Relaxed structures: WPI

Sheets with different numbers of (0001) layers were taken from layered WPI, stacked as in the bulk. Indices refer to the conventional cell of the ordered crystal (P63mc). Each sheet stands free in vacuum, and its atoms and in-plane lattice relaxed.

A sheet of WPI (P63mc), 1 layer, relaxed in PBE+D3(BJ) (VASP):
3
Lattice="3.3979 0 0 -1.6989 2.9426 0 0 0 16.5113" pbc="T T F"
P 1.699 0.981 6.535
W 0 1.962 7.95
I 1.699 0.981 10.02

A sheet of WPI (P63mc), 2 layers, relaxed in PBE+D3(BJ) (VASP):
6
Lattice="3.3591 0 0 -1.6795 2.909 0 0 0 22.7258" pbc="T T F"
P 1.68 0.97 6.501
W 0 1.939 7.963
I 1.68 0.97 9.995
P 0 1.939 12.734
W 1.68 0.97 14.2
I 0 1.939 16.261

A sheet of WPI (P63mc), 3 layers, relaxed in PBE+D3(BJ) (VASP):
9
Lattice="3.3494 0 0 -1.6747 2.9006 0 0 0 28.9404" pbc="T T F"
P 1.675 0.967 6.495
W 0 1.934 7.963
I 1.675 0.967 9.995
P 0 1.934 12.719
W 1.675 0.967 14.205
I 0 1.934 16.222
P 1.675 0.967 18.946
W 0 1.934 20.415
I 1.675 0.967 22.484
